Relaxed structures: SnSi3C2Ge2

In SnSi3C2Ge2, every Sn atom was replaced by Zr, Nb, Hf or Pb. Each began in the structure of SnSi3C2Ge2, and the atoms and the lattice relaxed within its symmetry.

SnSi3C2Ge2 (P3m1), unstable to distortion according to a learned potential, relaxed in PBEsol (GPAW):
{"group": "P3m1", "cell": {"a": 3.142, "c": 14.624}, "sites": [["C", "1b", "1/3", "2/3", 0.0468], ["C", "1c", "2/3", "1/3", 0.2191], ["Ge", "1b", "1/3", "2/3", 0.4586], ["Ge", "1c", "2/3", "1/3", 0.8356], ["Si", "1b", "1/3", "2/3", 0.1765], ["Si", "1c", "2/3", "1/3", 0.0036], ["Si", "1c", "2/3", "1/3", 0.3484], ["Sn", "1b", "1/3", "2/3", 0.6615]]}

ZrSi3C2Ge2 (P3m1), unstable to distortion according to a learned potential, relaxed in PBEsol (GPAW):
{"group": "P3m1", "cell": {"a": 3.117, "c": 14.029}, "sites": [["C", "1b", "1/3", "2/3", 0.0399], ["C", "1c", "2/3", "1/3", 0.2196], ["Ge", "1b", "1/3", "2/3", 0.4763], ["Ge", "1c", "2/3", "1/3", 0.823], ["Si", "1b", "1/3", "2/3", 0.1753], ["Si", "1c", "2/3", "1/3", 0.3546], ["Si", "1c", "2/3", "1/3", 0.9949], ["Zr", "1b", "1/3", "2/3", 0.6664]]}

NbSi3C2Ge2 (P3m1), unstable to distortion according to a learned potential, relaxed in PBEsol (GPAW):
{"group": "P3m1", "cell": {"a": 3.084, "c": 13.778}, "sites": [["C", "1b", "1/3", "2/3", 0.0368], ["C", "1c", "2/3", "1/3", 0.2201], ["Ge", "1b", "1/3", "2/3", 0.4844], ["Ge", "1c", "2/3", "1/3", 0.8157], ["Nb", "1b", "1/3", "2/3", 0.6704], ["Si", "1b", "1/3", "2/3", 0.1746], ["Si", "1c", "2/3", "1/3", 0.3576], ["Si", "1c", "2/3", "1/3", 0.9904]]}

HfSi3C2Ge2 (P3m1), unstable to distortion according to a learned potential, relaxed in PBEsol (GPAW):
{"group": "P3m1", "cell": {"a": 3.11, "c": 14.021}, "sites": [["C", "1b", "1/3", "2/3", 0.0397], ["C", "1c", "2/3", "1/3", 0.2196], ["Ge", "1b", "1/3", "2/3", 0.4766], ["Ge", "1c", "2/3", "1/3", 0.8226], ["Hf", "1b", "1/3", "2/3", 0.6668], ["Si", "1b", "1/3", "2/3", 0.1753], ["Si", "1c", "2/3", "1/3", 0.3547], ["Si", "1c", "2/3", "1/3", 0.9947]]}

PbSi3C2Ge2 (P3m1), unstable to distortion according to a learned potential, relaxed in PBEsol (GPAW):
{"group": "P3m1", "cell": {"a": 3.169, "c": 14.77}, "sites": [["C", "1b", "1/3", "2/3", 0.0484], ["C", "1c", "2/3", "1/3", 0.2188], ["Ge", "1b", "1/3", "2/3", 0.4534], ["Ge", "1c", "2/3", "1/3", 0.8395], ["Pb", "1b", "1/3", "2/3", 0.6609], ["Si", "1b", "1/3", "2/3", 0.1767], ["Si", "1c", "2/3", "1/3", 0.0057], ["Si", "1c", "2/3", "1/3", 0.3466]]}

PbSi3C2Ge2 (P3m1), held on the lattice of SnSi3C2Ge2, relaxed in PBEsol (GPAW):
{"group": "P3m1", "cell": {"a": 3.142, "c": 14.625}, "sites": [["C", "1b", "1/3", "2/3", 0.0477], ["C", "1c", "2/3", "1/3", 0.2192], ["Ge", "1b", "1/3", "2/3", 0.4558], ["Ge", "1c", "2/3", "1/3", 0.8382], ["Pb", "1b", "1/3", "2/3", 0.66], ["Si", "1b", "1/3", "2/3", 0.1768], ["Si", "1c", "2/3", "1/3", 0.0047], ["Si", "1c", "2/3", "1/3", 0.3477]]}
